Computed properties of BaHfP2O8 (P-3m1)

The starting structure is a calculated one from the Materials Cloud three-dimensional crystals database, as copied in the data set Massive Atomic Diversity.

We optimised the atoms and lattice with plane-wave r2SCAN in VASP, keeping the symmetry. We then ran the hybrid HSE06 (VASP) on the result. For comparison we relaxed it with PBEsol (VASP).

Computing times, on virtual CPUs of a shared Intel Xeon server
Method | k-points | One run
r2SCAN (VASP) | 5×5×3 | 2.4 min on 1 CPU
PBEsol (VASP) | 5×5×3 | 88 s on 1 CPU
LMBJ (VASP) | 5×5×3 | 4.6 min on 1 CPU
SCAN (VASP) | 5×5×3 | 4.7 min on 1 CPU
DD-RSH-CAM (VASP) | 3×3×2 | 4.8 min on 8 CPUs
HSE06 (VASP) | 3×3×2 | 4.7 min on 8 CPUs
HSE06+BSE (VASP) | 5×5×3 | 12 min on 16 CPUs
One run is the wall time to compute the 12-atom cell from scratch, at fixed geometry with those k-points, plus any analysis of its bands, orbitals and charges, which differs between methods. One run of DD-RSH-CAM (VASP) leaves out the run for its permittivity. Semilocal runs correct the energies, forces and stresses of HSE06 (VASP) for a coarse k-mesh, and a single run's time leaves them out. The time of a method with +BSE in its name includes its semilocal bands and screening, but not the run whose gap it borrows.

The formation energy's elemental references include orthorhombic P. Optical values are for the mean permittivity over polarisations, from direct transitions, broadened by 0.1 eV or more, and lack excitons, local fields and phonons. They have a k-mesh of their own (8×8×4), which can leave them a few per cent off. For HSE06 they come from the transitions of r2SCAN, all moved by the difference between the direct gaps, which can jump by a few tenths of an eV where that gap changes its k-point or its bands. The onset of absorption is not the band gap. In tests on known crystals, it was typically 23% too low in PBEsol and 8% too low in r2SCAN, but 9% too high with the hybrid HSE06. The HSE06 k-mesh is coarse, which can put its gap about 0.05 eV off.

The crystal is trigonal (P-3m1). Its primitive cell in extended XYZ format, in Å:
12
Lattice="5.2486 0 0 -2.6243 4.5454 0 0 0 7.4897" pbc="T T T"
O 0 3.03 0.42
O 2.624 1.515 7.07
O -1.245 3.749 2.471
O 3.87 0.796 5.018
O 0 1.592 2.471
O 2.624 2.953 5.018
O 1.245 3.749 2.471
O 1.379 0.796 5.018
P 0 3.03 1.922
P 2.624 1.515 5.568
Ba 0 0 0
Hf 0 0 3.745

Property | Method and value
Band gap (eV) | r2SCAN gives 5.14, HSE06 gives 6.27, PBEsol gives 4.46
Formation energy (eV/atom) | r2SCAN gives −3.174, PBEsol gives −2.981
Volume per atom (Å³) | r2SCAN gives 14.89, PBEsol gives 14.79
Onset of strong absorption (10 per μm), in eV | r2SCAN gives 6.01, HSE06 gives 7.07, PBEsol gives 5.38

In r2SCAN the gap is indirect; the valence edge is mainly O p; the conduction edge is mainly Hf d. The hybrid DD-RSH-CAM in the program VASP disagrees on the band gap, giving 8.50 eV. Excitons were added by the Bethe-Salpeter equation (HSE06+BSE, in VASP), on r2SCAN bands moved rigidly to the gap of HSE06. In tests, such excitons' binding energies lay 10 to 90% above those of published calculations. The ions are held still. In a polar crystal their screening weakens the real binding, at times severalfold if it is well under 1 eV. The equation's k-mesh and limited bands can put its refractive index 5% off, or 10% near the absorption edge. HSE06's gap is often 1 to 3 eV too narrow in a wide-gap crystal, and about 1 eV in a thin film, which puts the excitons too low by as much, and an index up to 15% too high. In HSE06+BSE, the lowest direct exciton's binding energy is 1.22 eV, the lowest bright exciton's energy is 5.47 eV, the onset of strong absorption is 5.34 eV and the mean refractive index at 589 nm is 1.75. The binding energy counts from the smallest direct gap, and that exciton is dark or weak.

At 0 K, PBEsol finds it unstable, with imaginary vibration at the zone centre (down to 50i cm⁻¹).